Crystal record: VCo6Ge6 (P6/mmm)

This crystal was derived from HfCo6Ge6 (P6/mmm) by replacing Hf by V.

Method
The geometry is from r2SCAN (our DFT code, 500 eV cutoff) under symmetry constraints. Values from PBEsol (our DFT code) and the machine-learned potential PET-OMat-S follow a separate relaxation.

Computing times, on virtual CPUs of a shared Intel Xeon (Granite Rapids) server
Method | k-points | One run
r2SCAN (our DFT code) | 8×8×4 | 1.8 min on 8 CPUs
r2SCAN (VASP) | 8×8×4 | not given
PBEsol (our DFT code) | 8×8×4 | 2.7 min on 2 CPUs
r2SCAN+rVV10 (our DFT code) | 8×8×4 | 4 min on 2 CPUs
PET-OMat-S | n/a | under 1 s on 1 CPU
One run is the wall time to compute the 13-atom cell from scratch, at fixed geometry with those k-points, plus any analysis of its bands, orbitals and charges, which differs between methods.

r2SCAN tends to overstate a metal's moments. The density of states is a broadened average over interpolated bands, and can be 20% or more from the value at the Fermi level itself. Bulk VCo6Ge6 was computed with parallel spins. At its relaxed geometry under PBEsol, the lower of two antiparallel starts ends within 15 meV per magnetic atom, so the true order is left open. That test may not hold for r2SCAN, which finds much larger moments.

Structure
{"space_group": "P6/mmm (No. 191)", "abc_angstrom": [4.99, 4.99, 7.709], "angles": [90, 90, 120], "sites": [["Co", "6i", 0, 0.5, 0.2483], ["Ge", "2c", 0.3333, 0.6667, 0], ["Ge", "2d", 0.3333, 0.6667, 0.5], ["Ge", "2e", 0, 0, 0.3361], ["V", "1a", 0, 0, 0]]}

Properties
Property | r2SCAN | PBEsol | PET-OMat-S
Formation energy (eV/atom) | −0.067 | −0.272 | −0.204
Spin moment per atom (μB) | 0.64 | 0.09 | n/a
Volume per atom (Å³) | 12.79 | 12.34 | 12.90
Bulk modulus (GPa) | n/a | n/a | 170
Density of states within 0.4 eV of E_F (states/eV per atom) | 0.66 | 0.85 | n/a

It has no band gap in r2SCAN, and the states at the Fermi level are mainly Co d.

Stability
At 0 K, PET-OMat-S finds it unstable, with imaginary vibration at the zone centre (down to 98i cm⁻¹).